Relaxed structures: FeCoO2

A uniaxial stress strained FeCoO2 along [0001]. Positive strain is tensile. Indices refer to the conventional cell of the ordered crystal (P3m1). On the cubic axes of the simpler crystal in which Fe and Co aren't told apart, [0001] is of the type <111>. The atoms and the rest of the lattice relaxed, so that the only stress is the imposed one.

FeCoO2 (P3m1), -1.5% uniaxial strain along [0001], spin-polarized, relaxed in PBEsol (Quantum ESPRESSO) (doubtful):
{"group": "P3m1", "cell": {"a": 3.072, "c": 13.674}, "sites": [["Co", "1b", "1/3", "2/3", 0.1698], ["Co", "1b", "1/3", "2/3", 0.6636], ["Co", "1c", "2/3", "1/3", 0.3332], ["Fe", "1a", 0, 0, 0.005], ["Fe", "1a", 0, 0, 0.4981], ["Fe", "1c", "2/3", "1/3", 0.83], ["O", "1a", 0, 0, 0.2508], ["O", "1a", 0, 0, 0.7478], ["O", "1b", "1/3", "2/3", 0.4155], ["O", "1b", "1/3", "2/3", 0.9174], ["O", "1c", "2/3", "1/3", 0.0864], ["O", "1c", "2/3", "1/3", 0.5824]]}

FeCoO2 (P3m1), -0.75% uniaxial strain along [0001], spin-polarized, relaxed in PBEsol (Quantum ESPRESSO) (doubtful):
{"group": "P3m1", "cell": {"a": 3.064, "c": 13.778}, "sites": [["Co", "1b", "1/3", "2/3", 0.1701], ["Co", "1b", "1/3", "2/3", 0.6636], ["Co", "1c", "2/3", "1/3", 0.3333], ["Fe", "1a", 0, 0, 0.0046], ["Fe", "1a", 0, 0, 0.4982], ["Fe", "1c", "2/3", "1/3", 0.8303], ["O", "1a", 0, 0, 0.2507], ["O", "1a", 0, 0, 0.7479], ["O", "1b", "1/3", "2/3", 0.4157], ["O", "1b", "1/3", "2/3", 0.9173], ["O", "1c", "2/3", "1/3", 0.086], ["O", "1c", "2/3", "1/3", 0.5823]]}

FeCoO2 (P3m1), +0.75% uniaxial strain along [0001], spin-polarized, relaxed in PBEsol (Quantum ESPRESSO) (doubtful):
{"group": "P3m1", "cell": {"a": 3.047, "c": 13.986}, "sites": [["Co", "1b", "1/3", "2/3", 0.1705], ["Co", "1b", "1/3", "2/3", 0.6633], ["Co", "1c", "2/3", "1/3", 0.3331], ["Fe", "1a", 0, 0, 0.0042], ["Fe", "1a", 0, 0, 0.4978], ["Fe", "1c", "2/3", "1/3", 0.831], ["O", "1a", 0, 0, 0.251], ["O", "1a", 0, 0, 0.7482], ["O", "1b", "1/3", "2/3", 0.4159], ["O", "1b", "1/3", "2/3", 0.9173], ["O", "1c", "2/3", "1/3", 0.0858], ["O", "1c", "2/3", "1/3", 0.5819]]}

FeCoO2 (P3m1), +1.5% uniaxial strain along [0001], spin-polarized, relaxed in PBEsol (Quantum ESPRESSO) (doubtful):
{"group": "P3m1", "cell": {"a": 3.038, "c": 14.09}, "sites": [["Co", "1b", "1/3", "2/3", 0.1705], ["Co", "1b", "1/3", "2/3", 0.6634], ["Co", "1c", "2/3", "1/3", 0.333], ["Fe", "1a", 0, 0, 0.0038], ["Fe", "1a", 0, 0, 0.4979], ["Fe", "1c", "2/3", "1/3", 0.8313], ["O", "1a", 0, 0, 0.2508], ["O", "1a", 0, 0, 0.7485], ["O", "1b", "1/3", "2/3", 0.4159], ["O", "1b", "1/3", "2/3", 0.9172], ["O", "1c", "2/3", "1/3", 0.0854], ["O", "1c", "2/3", "1/3", 0.5821]]}

FeCoO2 (P3m1), +1.5% uniaxial strain along [0001], other dimensions held, spin-polarized, relaxed in PBEsol (Quantum ESPRESSO) (doubtful):
{"group": "P3m1", "cell": {"a": 3.055, "c": 14.09}, "sites": [["Co", "1b", "1/3", "2/3", 0.1709], ["Co", "1b", "1/3", "2/3", 0.6631], ["Co", "1c", "2/3", "1/3", 0.3331], ["Fe", "1a", 0, 0, 0.0043], ["Fe", "1a", 0, 0, 0.4978], ["Fe", "1c", "2/3", "1/3", 0.8308], ["O", "1a", 0, 0, 0.2508], ["O", "1a", 0, 0, 0.7485], ["O", "1b", "1/3", "2/3", 0.416], ["O", "1b", "1/3", "2/3", 0.9172], ["O", "1c", "2/3", "1/3", 0.0854], ["O", "1c", "2/3", "1/3", 0.5822]]}
